Relaxed structures: CuFeSb

In CuFeSb, one Fe atom in 8 was replaced by Co or Mo. All runs used one cell of 24 atoms, in which the atoms and the lattice relaxed.

Co substituting for Fe in CuFeSb (R-3m), 1 in 8, spin-polarized, relaxed in PBEsol:
{"group": "R3m", "cell": {"a": 8.08, "c": 19.732}, "sites": [["Co", "3a", 0, 0, 0.1276], ["Cu", "3a", 0, 0, 0.4985], ["Cu", "3a", 0, 0, 0.9982], ["Cu", "9b", 0.0032, 0.5016, 0.0006], ["Cu", "9b", 0.1681, 0.3363, 0.8338], ["Fe", "3a", 0, 0, 0.868], ["Fe", "9b", 0.1679, 0.3358, 0.4644], ["Fe", "9b", 0.169, 0.3381, 0.2035], ["Sb", "3a", 0, 0, 0.2566], ["Sb", "3a", 0, 0, 0.7385], ["Sb", "9b", 0.0016, 0.5008, 0.7409], ["Sb", "9b", 0.1667, 0.3334, 0.5944]]}

Mo substituting for Fe in CuFeSb (R-3m), 1 in 8, spin-polarized, relaxed in PBEsol:
{"group": "R3m", "cell": {"a": 8.145, "c": 19.922}, "sites": [["Cu", "3a", 0, 0, 0.5012], ["Cu", "3a", 0, 0, 0.9987], ["Cu", "9b", 0.0095, 0.5048, 0.5022], ["Cu", "9b", 0.1686, 0.3373, 0.3327], ["Fe", "3a", 0, 0, 0.8714], ["Fe", "9b", 0.0022, 0.5011, 0.1315], ["Fe", "9b", 0.0028, 0.5014, 0.8665], ["Mo", "3a", 0, 0, 0.132], ["Sb", "3a", 0, 0, 0.2657], ["Sb", "3a", 0, 0, 0.7417], ["Sb", "9b", 0.004, 0.502, 0.2605], ["Sb", "9b", 0.1717, 0.3433, 0.0697]]}
